InSc2AlSb4 (P3m1)

This crystal was modelled from InGa2AlN4 (P3m1; itself made from GaN by substitution) by replacing Ga by Sc, then replacing N by Sb.

We optimised the atoms and lattice with plane-wave PBE in VASP, keeping the symmetry. We then ran the hybrid PBE0 (PySCF) and r2SCAN (GPAW) on the result. For comparison we relaxed it with the machine-learned potential SevenNet-l3i5.

Computing times, on virtual CPUs of a shared server
Method | k-points | One run
PBE (VASP) | 7×7×2 | not given
r2SCAN (GPAW) | 7×7×2 | 15 min on 8 CPUs
PBE0 (PySCF) | 4×4×1 | not given
SevenNet-l3i5 | n/a | under 1 s on 1 CPU
One run is the wall time to compute the 8-atom cell from scratch, at fixed geometry with those k-points, plus any analysis of its bands, orbitals and charges, which differs between methods.

The PBE0 k-mesh misses a band edge, which was reached by a step of 0.23 eV along the PBE bands.

data_InSc2AlSb4
_symmetry_space_group_name_H-M 'P3m1'
_symmetry_Int_Tables_number 156
_cell_length_a 4.608
_cell_length_b 4.608
_cell_length_c 15.146
_cell_angle_alpha 90
_cell_angle_beta 90
_cell_angle_gamma 120
loop_
_atom_site_label
_atom_site_fract_x
_atom_site_fract_y
_atom_site_fract_z
Sb1 0.3333 0.6667 0.4355
Sb2 0 0 0.1798
Sb3 0.3333 0.6667 0.9451
Sb4 0 0 0.6895
Al1 0 0 0.0004
Sc1 0 0 0.5004
Sc2 0.3333 0.6667 0.7534
In1 0.3333 0.6667 0.246

Sc has 4 Sb at 2.83 to 2.90 Å; Al has 4 Sb at 2.72 to 2.79 Å; In has 4 Sb at 2.84 to 2.87 Å.

Property | Method and value
Band gap (eV) | PBE gives 0.60, PBE0 gives 1.75, r2SCAN gives 0.83
Formation energy (eV/atom) | PBE gives −0.268, SevenNet-l3i5 gives −0.267
Volume per atom (Å³) | PBE gives 34.82, SevenNet-l3i5 gives 34.07
Bulk modulus (GPa) | PBE gives 41
Harmonic-mean electron mass (m_e) | PBE gives 0.655
Harmonic-mean hole mass (m_e) | PBE gives 0.22

In PBE the gap is indirect; the valence edge is mainly Sb p; the conduction edge is mainly Sc d.

At 0 K, PBE finds no imaginary vibration at the zone centre, though SevenNet-l3i5 finds a vibration that is very soft or unstable.